Crystal record: Li6H5F (C2/m)

Li6H5F was modelled from LiF (Fm-3m) by replacing 83.3% of the F by H in an ordered pattern.

Method
We optimised the atoms and lattice with plane-wave PBEsol in VASP, keeping the symmetry. We then ran the hybrid HSEsol (VASP) on the result. For comparison we relaxed it with the machine-learned potential PET-OMAD-S and LDA (GPAW).

Computing times, on virtual CPUs of a shared Intel Xeon server
Method | k-points | One run
PBEsol (VASP) | 6×6×6 | not given
LDA (GPAW) | 6×6×6 | 49 s on 2 CPUs
HSEsol (VASP) | 3×3×3 | not given
PET-OMAD-S | n/a | under 1 s on 1 CPU
One run is the wall time to compute the 12-atom cell from scratch, at fixed geometry with those k-points, plus any analysis of its bands, orbitals and charges, which differs between methods.

Structure
{"space_group": "C2/m (No. 12)", "abc_angstrom": [4.889, 8.466, 4.889], "angles": [90, 109.5, 90], "sites": [["Li", "8j", 0.2513, 0.1656, 0.2501], ["Li", "4i", 0.2515, 0, 0.7476], ["H", "4g", 0, 0.3322, 0], ["H", "4h", 0, 0.1666, 0.5], ["H", "2a", 0, 0, 0], ["F", "2d", 0, 0.5, 0.5]]}

Li has 1 F at 1.98 to 1.99 and 5 H at 1.99 to 2.01 Å.

Properties
Band gap (eV): PBEsol gives 3.70, HSEsol gives 4.84, LDA gives 3.58
Formation energy (eV/atom): PBEsol gives −0.859, LDA gives −0.953
Volume per atom (Å³): PBEsol gives 7.95, PET-OMAD-S gives 7.91, LDA gives 7.73
Mean static permittivity: PBEsol gives 11.4
Bulk modulus (GPa): PBEsol gives 42, PET-OMAD-S gives 48, LDA gives 46
Harmonic-mean electron mass (m_e): PBEsol gives 0.504, LDA gives 0.497
Long-wavelength refractive index: PBEsol gives 1.93

In PBEsol the gap is indirect; the valence edge is mainly H s; the conduction edge is mainly Li p.

Stability
At 0 K, PBEsol finds no imaginary vibration at the zone centre. Its PBEsol energy of mixing from LiF and LiH in the Fm-3m structure is +12 meV/atom.